PrFe4P12 (Im-3)

The starting structure is Materials Project mp-16430.

VASP relaxed the atoms and the lattice in PBE, with PBE PAW potentials (P, Fe_pv, Pr_3), a 520 eV cutoff, Gaussian smearing of 0.1 eV and 5×5×5 k-points along the computed cell's own vectors. The spins are collinear and spin–orbit coupling is left out, so no moment has an orbital part. An atom's moment is the part within a sphere round it, so the atoms' moments needn't add up to the cell's.

Computing times, on virtual CPUs of a shared server
Method | k-points | Work | Runs | Total CPU time
PBE (VASP) | 5×5×5 | 1 cell of 17 atoms, relaxed | 4 | 56 min
A total includes any relaxation, mostly from another method's geometry, and further runs for band edges, spin states, other properties or references, whose cells and meshes can differ.

The 4f electrons of Pr are frozen in the core, as in Pr³⁺, so no computed moment includes theirs. By Hund's rules the free ion has 3.2 μB, from spin and orbit together, and a crystal's field can lower that. The PBE formation energy is against the pure elements, each relaxed by the same method, and has no fitted corrections. In a test on known compounds, such values lay typically 0.05 eV per atom from measured enthalpies, and over 0.18 in one case of ten. It doesn't show whether the crystal is stable against other compounds.

Net spin moment of the 17-atom cell, without the 4f electrons of Pr: PBE gives 0.00 μB
Formation energy: PBE gives −0.618 eV/atom
Volume: PBE gives 14.04 Å³ per atom

In PBE the state given has no atom with a moment of 0.1 μB or more, and no gap or one of under 0.1 eV. Its spins started with sizes of 3 μB on Fe. The crystal was first relaxed from a start with parallel spins, and two other patterns of signs were then tried at that geometry. Both ended with much the same moments as the first. An order that wasn't tried may lie lower. The relaxation kept the symmetry of the atoms and their starting spins. Any distortions of under 0.02 Å were then averaged out.

The crystal is cubic (Im-3). Its 17-atom cell in JSON:
{"lattice_angstrom": [[-3.9081, 3.9081, 3.9081], [3.9081, -3.9081, 3.9081], [3.9081, 3.9081, -3.9081]], "species": ["P", "P", "P", "P", "P", "P", "P", "P", "P", "P", "P", "P", "Fe", "Fe", "Fe", "Fe", "Pr"], "fractional": [[0.1518, 0.7985, 0.6467], [0.1518, 0.5051, 0.3533], [0.8482, 0.4949, 0.6467], [0.3533, 0.1518, 0.5051], [0.7985, 0.6467, 0.1518], [0.8482, 0.2015, 0.3533], [0.6467, 0.1518, 0.7985], [0.4949, 0.6467, 0.8482], [0.6467, 0.8482, 0.4949], [0.5051, 0.3533, 0.1518], [0.3533, 0.8482, 0.2015], [0.2015, 0.3533, 0.8482], [0.5, 0.0, 0.0], [0.5, 0.5, 0.5], [0.0, 0.5, 0.0], [0.0, 0.0, 0.5], [0.0, 0.0, 0.0]]}

Spin moments in μB, without the 4f electrons of Pr, in the same order of atoms:
PBE: 0.00 0.00 0.00 0.00 0.00 0.00 0.00 0.00 0.00 0.00 0.00 0.00 0.00 0.00 0.00 0.00 0.00

The measured lattice constant a is 7.8116 Å at 300 K (Penacchio et al., 2024; one of 2 reports), while PBE gives 7.816 Å.